Relaxed structures: TiMoRu2

Biaxial strain was applied to TiMoRu2 in the (100) plane. Positive strain is tensile. The atoms and the rest of the lattice relaxed, so that the only stress is the imposed one.

TiMoRu2 (P4/mmm), unstable to distortion according to a learned potential, relaxed in r2SCAN (VASP):
{"group": "P4/mmm", "cell": {"a": 2.982, "c": 6.548}, "sites": [["Mo", "1b", 0, 0, 0.5], ["Ru", "2h", 0.5, 0.5, 0.2329], ["Ti", "1a", 0, 0, 0]]}

TiMoRu2 (P4/mmm), unstable to distortion according to a learned potential, relaxed in WC (Quantum ESPRESSO):
{"group": "P4/mmm", "cell": {"a": 2.964, "c": 6.538}, "sites": [["Mo", "1b", 0, 0, 0.5], ["Ru", "2h", 0.5, 0.5, 0.2326], ["Ti", "1a", 0, 0, 0]]}

TiMoRu2 (P4/mmm), -1.6% biaxial strain in the (100) plane, relaxed in r2SCAN (VASP):
{"group": "Pmmm", "cell": {"a": 2.934, "b": 3.023, "c": 6.443}, "sites": [["Mo", "1c", 0, 0, 0.5], ["Ru", "2t", 0.5, 0.5, 0.2331], ["Ti", "1a", 0, 0, 0]]}

TiMoRu2 (P4/mmm), -1.6% biaxial strain in the (100) plane, relaxed in PBEsol (VASP):
{"group": "Pmmm", "cell": {"a": 2.91, "b": 3.0, "c": 6.408}, "sites": [["Mo", "1c", 0, 0, 0.5], ["Ru", "2t", 0.5, 0.5, 0.2328], ["Ti", "1a", 0, 0, 0]]}

TiMoRu2 (P4/mmm), -0.8% biaxial strain in the (100) plane, relaxed in r2SCAN (VASP):
{"group": "Pmmm", "cell": {"a": 2.958, "b": 3.001, "c": 6.495}, "sites": [["Mo", "1c", 0, 0, 0.5], ["Ru", "2t", 0.5, 0.5, 0.233], ["Ti", "1a", 0, 0, 0]]}

TiMoRu2 (P4/mmm), -0.8% biaxial strain in the (100) plane, relaxed in PBEsol (VASP):
{"group": "Pmmm", "cell": {"a": 2.934, "b": 2.978, "c": 6.46}, "sites": [["Mo", "1c", 0, 0, 0.5], ["Ru", "2t", 0.5, 0.5, 0.2327], ["Ti", "1a", 0, 0, 0]]}

TiMoRu2 (P4/mmm), +0.8% biaxial strain in the (100) plane, relaxed in r2SCAN (VASP):
{"group": "Pmmm", "cell": {"a": 2.964, "b": 3.006, "c": 6.6}, "sites": [["Mo", "1c", 0, 0, 0.5], ["Ru", "2t", 0.5, 0.5, 0.2329], ["Ti", "1a", 0, 0, 0]]}

TiMoRu2 (P4/mmm), +0.8% biaxial strain in the (100) plane, relaxed in PBEsol (VASP):
{"group": "Pmmm", "cell": {"a": 2.939, "b": 2.981, "c": 6.564}, "sites": [["Mo", "1c", 0, 0, 0.5], ["Ru", "2t", 0.5, 0.5, 0.2327], ["Ti", "1a", 0, 0, 0]]}

TiMoRu2 (P4/mmm), +1.6% biaxial strain in the (100) plane, relaxed in r2SCAN (VASP):
{"group": "Pmmm", "cell": {"a": 2.946, "b": 3.029, "c": 6.652}, "sites": [["Mo", "1c", 0, 0, 0.5], ["Ru", "2t", 0.5, 0.5, 0.2329], ["Ti", "1a", 0, 0, 0]]}

TiMoRu2 (P4/mmm), +1.6% biaxial strain in the (100) plane, relaxed in PBEsol (VASP):
{"group": "Pmmm", "cell": {"a": 2.921, "b": 3.005, "c": 6.616}, "sites": [["Mo", "1c", 0, 0, 0.5], ["Ru", "2t", 0.5, 0.5, 0.2328], ["Ti", "1a", 0, 0, 0]]}

TiMoRu2 (P4/mmm), +1.6% biaxial strain in the (100) plane, relaxed in WC (Quantum ESPRESSO):
{"group": "Pmmm", "cell": {"a": 2.928, "b": 3.011, "c": 6.642}, "sites": [["Mo", "1c", 0, 0, 0.5], ["Ru", "2t", 0.5, 0.5, 0.2327], ["Ti", "1a", 0, 0, 0]]}

TiMoRu2 (P4/mmm), +1.6% biaxial strain in the (100) plane, other dimensions held, relaxed in r2SCAN (VASP):
{"group": "Pmmm", "cell": {"a": 2.982, "b": 3.029, "c": 6.652}, "sites": [["Mo", "1c", 0, 0, 0.5], ["Ru", "2t", 0.5, 0.5, 0.2331], ["Ti", "1a", 0, 0, 0]]}

TiMoRu2 (P4/mmm), +1.6% biaxial strain in the (100) plane, other dimensions held, relaxed in PBEsol (VASP):
{"group": "Pmmm", "cell": {"a": 2.958, "b": 3.005, "c": 6.616}, "sites": [["Mo", "1c", 0, 0, 0.5], ["Ru", "2t", 0.5, 0.5, 0.2329], ["Ti", "1a", 0, 0, 0]]}
